Relaxed structures: Sc5AuCu4

Films of Sc5AuCu4 were cut with (110) or (101) faces. Each has the bulk's composition, and bare surfaces. Indices refer to the conventional cell of the ordered crystal (P4/mmm). On the cubic axes of the simpler crystal in which Cu and Au aren't told apart, (110) is of the type {110} and (101) is of the type {510}. The in-plane lattice was held at the bulk's, and all atoms relaxed.

Sc5AuCu4 (P4/mmm), relaxed in PBEsol:
{"group": "P4/mmm", "cell": {"a": 3.231, "c": 16.306}, "sites": [["Au", "1d", 0.5, 0.5, 0.5], ["Cu", "2h", 0.5, 0.5, 0.0977], ["Cu", "2h", 0.5, 0.5, 0.2938], ["Sc", "1a", 0, 0, 0], ["Sc", "2g", 0, 0, 0.1961], ["Sc", "2g", 0, 0, 0.3921]]}

Sc5AuCu4 (P4/mmm), relaxed in r2SCAN+D3(BJ):
{"group": "P4/mmm", "cell": {"a": 3.232, "c": 16.344}, "sites": [["Au", "1d", 0.5, 0.5, 0.5], ["Cu", "2h", 0.5, 0.5, 0.0976], ["Cu", "2h", 0.5, 0.5, 0.2938], ["Sc", "1a", 0, 0, 0], ["Sc", "2g", 0, 0, 0.1959], ["Sc", "2g", 0, 0, 0.3919]]}

The (110) surface of Sc5AuCu4 (P4/mmm), 9.2 Å film, relaxed in r2SCAN:
40
Lattice="16.4391 0 0 0 4.6082 0 0 0 19.8764" pbc="T T F"
Sc 6.537 2.304 6.33
Sc 9.902 2.304 6.33
Sc 0 2.304 6.436
Sc 3.269 2.304 6.462
Sc 13.17 2.304 6.462
Au 8.22 0 6.56
Cu 4.854 0 6.745
Cu 11.585 0 6.745
Cu 1.646 0 6.782
Cu 14.794 0 6.782
Cu 1.593 2.304 8.535
Cu 4.931 2.304 8.498
Cu 11.508 2.304 8.498
Cu 14.846 2.304 8.535
Au 8.22 2.304 8.671
Sc 0 0 8.849
Sc 6.479 0 8.801
Sc 9.96 0 8.801
Sc 3.265 0 8.855
Sc 13.174 0 8.855
Sc 0 2.304 11.027
Sc 3.265 2.304 11.021
Sc 13.174 2.304 11.021
Sc 6.479 2.304 11.075
Sc 9.96 2.304 11.075
Au 8.22 0 11.205
Cu 1.593 0 11.341
Cu 14.846 0 11.341
Cu 4.931 0 11.378
Cu 11.508 0 11.378
Cu 1.646 2.304 13.094
Cu 4.854 2.304 13.131
Cu 11.585 2.304 13.131
Cu 14.794 2.304 13.094
Au 8.22 2.304 13.316
Sc 0 0 13.44
Sc 3.269 0 13.414
Sc 13.17 0 13.414
Sc 6.537 0 13.546
Sc 9.902 0 13.546

The (110) surface of Sc5AuCu4 (P4/mmm), 9.2 Å film, relaxed in PBEsol:
40
Lattice="16.3006 0 0 0 4.5701 0 0 0 19.8764" pbc="T T F"
Sc 6.481 2.285 6.348
Sc 9.82 2.285 6.348
Sc 0 2.285 6.466
Sc 3.239 2.285 6.488
Sc 13.061 2.285 6.488
Au 8.15 0 6.595
Cu 1.63 0 6.816
Cu 4.818 0 6.777
Cu 11.483 0 6.777
Cu 14.67 0 6.816
Cu 4.894 2.285 8.511
Cu 11.407 2.285 8.511
Cu 1.584 2.285 8.557
Cu 14.717 2.285 8.557
Au 8.15 2.285 8.665
Sc 6.425 0 8.82
Sc 9.875 0 8.82
Sc 0 0 8.866
Sc 3.242 0 8.871
Sc 13.058 0 8.871
Sc 0 2.285 11.01
Sc 3.242 2.285 11.005
Sc 13.058 2.285 11.005
Sc 6.425 2.285 11.056
Sc 9.875 2.285 11.056
Au 8.15 0 11.212
Cu 1.584 0 11.319
Cu 14.717 0 11.319
Cu 4.894 0 11.365
Cu 11.407 0 11.365
Cu 1.63 2.285 13.06
Cu 4.818 2.285 13.099
Cu 11.483 2.285 13.099
Cu 14.67 2.285 13.06
Au 8.15 2.285 13.281
Sc 0 0 13.41
Sc 3.239 0 13.388
Sc 13.061 0 13.388
Sc 6.481 0 13.528
Sc 9.82 0 13.528

The (110) surface of Sc5AuCu4 (P4/mmm), 9.2 Å film, relaxed in r2SCAN+D3(BJ):
40
Lattice="16.3416 0 0 0 4.5711 0 0 0 19.8764" pbc="T T F"
Sc 6.491 2.286 6.322
Sc 9.85 2.286 6.322
Sc 0 2.286 6.424
Sc 3.247 2.286 6.45
Sc 13.095 2.286 6.45
Au 8.171 0 6.572
Cu 1.631 0 6.788
Cu 4.823 0 6.751
Cu 11.518 0 6.751
Cu 14.71 0 6.788
Cu 1.581 2.286 8.534
Cu 4.895 2.286 8.498
Cu 11.446 2.286 8.498
Cu 14.76 2.286 8.534
Au 8.171 2.286 8.673
Sc 6.432 0 8.811
Sc 9.909 0 8.811
Sc 0 0 8.858
Sc 3.242 0 8.863
Sc 13.1 0 8.863
Sc 0 2.286 11.018
Sc 3.242 2.286 11.013
Sc 13.1 2.286 11.013
Sc 6.432 2.286 11.066
Sc 9.909 2.286 11.066
Au 8.171 0 11.203
Cu 1.581 0 11.343
Cu 14.76 0 11.343
Cu 4.895 0 11.379
Cu 11.446 0 11.379
Cu 1.631 2.286 13.088
Cu 4.823 2.286 13.125
Cu 11.518 2.286 13.125
Cu 14.71 2.286 13.088
Au 8.171 2.286 13.304
Sc 3.247 0 13.426
Sc 13.095 0 13.426
Sc 0 0 13.453
Sc 6.491 0 13.555
Sc 9.85 0 13.555

The (101) surface of Sc5AuCu4 (P4/mmm), 12.7 Å film, relaxed in r2SCAN:
40
Lattice="16.7589 0 0 0 3.2585 0 0 0 25.0942" pbc="T T F"
Sc 9.71 0 6.551
Cu 1.539 1.629 6.692
Cu 4.06 1.629 7.07
Sc 12.909 0 7.296
Sc 16.204 0 7.778
Au 7.898 1.629 7.824
Cu 10.969 1.629 8.296
Sc 2.516 0 8.545
Sc 5.698 0 8.719
Cu 14.345 1.629 8.904
Sc 9.137 0 9.749
Cu 0.474 1.629 9.762
Sc 12.286 0 10.34
Cu 3.962 1.629 10.39
Au 6.934 1.629 10.738
Sc 15.404 0 10.966
Sc 1.922 0 11.565
Cu 10.404 1.629 11.712
Sc 5.138 0 12.234
Cu 13.485 1.629 12.344
Cu 0.051 1.629 12.75
Sc 8.398 0 12.86
Cu 3.132 1.629 13.382
Sc 11.614 0 13.529
Sc 14.891 0 14.128
Au 6.602 1.629 14.357
Cu 9.574 1.629 14.704
Sc 1.25 0 14.754
Sc 4.399 0 15.345
Cu 13.062 1.629 15.333
Cu 15.95 1.629 16.19
Sc 7.838 0 16.375
Sc 11.02 0 16.55
Cu 2.568 1.629 16.798
Sc 14.091 0 17.316
Au 5.638 1.629 17.27
Sc 0.627 0 17.798
Cu 9.476 1.629 18.024
Cu 11.997 1.629 18.402
Sc 3.826 0 18.543

The (101) surface of Sc5AuCu4 (P4/mmm), 12.7 Å film, relaxed in PBEsol:
40
Lattice="16.6179 0 0 0 3.2316 0 0 0 25.0942" pbc="T T F"
Sc 9.647 0 6.598
Cu 1.495 1.616 6.764
Cu 4.013 1.616 7.13
Sc 12.8 0 7.337
Sc 16.048 0 7.816
Au 7.841 1.616 7.864
Cu 10.877 1.616 8.356
Sc 2.485 0 8.587
Sc 5.649 0 8.733
Cu 14.209 1.616 8.973
Sc 9.057 0 9.778
Cu 0.46 1.616 9.771
Sc 12.185 0 10.355
Cu 3.946 1.616 10.391
Au 6.86 1.616 10.751
Sc 15.28 0 10.988
Sc 1.911 0 11.57
Cu 10.334 1.616 11.708
Sc 5.091 0 12.243
Cu 13.36 1.616 12.327
Cu 0.062 1.616 12.767
Sc 8.331 0 12.851
Cu 3.088 1.616 13.387
Sc 11.511 0 13.524
Sc 14.76 0 14.106
Au 6.562 1.616 14.343
Sc 1.237 0 14.739
Cu 9.477 1.616 14.703
Sc 4.365 0 15.316
Cu 12.963 1.616 15.323
Cu 15.831 1.616 16.121
Sc 7.773 0 16.361
Sc 10.937 0 16.507
Cu 2.545 1.616 16.738
Au 5.582 1.616 17.23
Sc 13.992 0 17.278
Sc 0.623 0 17.757
Cu 9.41 1.616 17.964
Cu 11.928 1.616 18.33
Sc 3.776 0 18.497

The (101) surface of Sc5AuCu4 (P4/mmm), 12.7 Å film, relaxed in r2SCAN+D3(BJ):
40
Lattice="16.6581 0 0 0 3.2323 0 0 0 25.0942" pbc="T T F"
Sc 9.655 0 6.56
Cu 1.531 1.616 6.703
Cu 4.047 1.616 7.081
Sc 12.836 0 7.304
Sc 16.105 0 7.792
Au 7.839 1.616 7.835
Cu 10.905 1.616 8.325
Sc 2.499 0 8.564
Sc 5.653 0 8.737
Cu 14.253 1.616 8.931
Sc 9.086 0 9.76
Cu 0.471 1.616 9.778
Sc 12.216 0 10.347
Cu 3.938 1.616 10.407
Au 6.892 1.616 10.751
Sc 15.31 0 10.977
Sc 1.911 0 11.569
Cu 10.346 1.616 11.709
Sc 5.103 0 12.247
Cu 13.404 1.616 12.344
Sc 8.352 0 12.848
Cu 0.051 1.616 12.75
Cu 3.108 1.616 13.385
Sc 11.544 0 13.525
Sc 14.803 0 14.117
Au 6.563 1.616 14.344
Sc 1.238 0 14.747
Cu 9.517 1.616 14.687
Sc 4.369 0 15.334
Cu 12.984 1.616 15.316
Cu 15.86 1.616 16.164
Sc 7.802 0 16.357
Sc 10.956 0 16.53
Cu 2.549 1.616 16.769
Sc 14.007 0 17.303
Au 5.615 1.616 17.259
Sc 0.619 0 17.79
Cu 9.408 1.616 18.014
Cu 11.923 1.616 18.391
Sc 3.8 0 18.534
